Crystal record: Cs4IBr3 (Im-3m)

Cs4IBr3 was derived from CsBr (Pm-3m) by replacing 25% of the Br by I in an ordered pattern.

Method
We optimised the atoms and lattice with plane-wave PBE in VASP, keeping the symmetry. For comparison we relaxed it with MS2 (GPAW).

Computing times, on virtual CPUs of a shared server
Method | k-points | One run
PBE (VASP) | 4×4×4 | not given
MS2 (GPAW) | 4×4×4 | 5 min on 2 CPUs
One run is the wall time to compute the 8-atom cell from scratch, at fixed geometry with those k-points, plus any analysis of its bands, orbitals and charges, which differs between methods.

Spin-orbit coupling is left out of the properties listed below, though the crystal holds I. The formation energy's elemental references include the Br2 molecule and the I2 molecule.

Structure
data_Cs4IBr3
_symmetry_space_group_name_H-M 'Im-3m'
_symmetry_Int_Tables_number 229
_cell_length_a 8.948
_cell_length_b 8.948
_cell_length_c 8.948
_cell_angle_alpha 90
_cell_angle_beta 90
_cell_angle_gamma 90
loop_
_atom_site_label
_atom_site_fract_x
_atom_site_fract_y
_atom_site_fract_z
I1 0 0 0
Br1 0 0 0.5
Cs1 0.25 0.25 0.25

Cs has 6 Br at 3.87 and 2 I at 3.87 Å.

Properties
Property | PBE | MS2
Band gap (eV) | 3.98 | 4.90
Formation energy (eV/atom) | −1.776 | −1.888
Volume per atom (Å³) | 44.78 | 43.03
Bulk modulus (GPa) | 11 | n/a
Harmonic-mean electron mass (m_e) | 0.320 | n/a
Harmonic-mean hole mass (m_e) | 1.07 | n/a
Mean electronic permittivity | 2.99 | n/a
Shear modulus (GPa) | 6 | n/a
Debye temperature from elasticity (K) | 114 | n/a

In PBE the gap is direct in this ordered cell; the valence edge is mainly I p and Br p; the conduction edge is mainly Cs s and Br s.

Stability
At 0 K, PBE finds no imaginary vibration at the zone centre. Its PBE energy of mixing from CsBr and CsI in the Pm-3m structure is +10 meV/atom.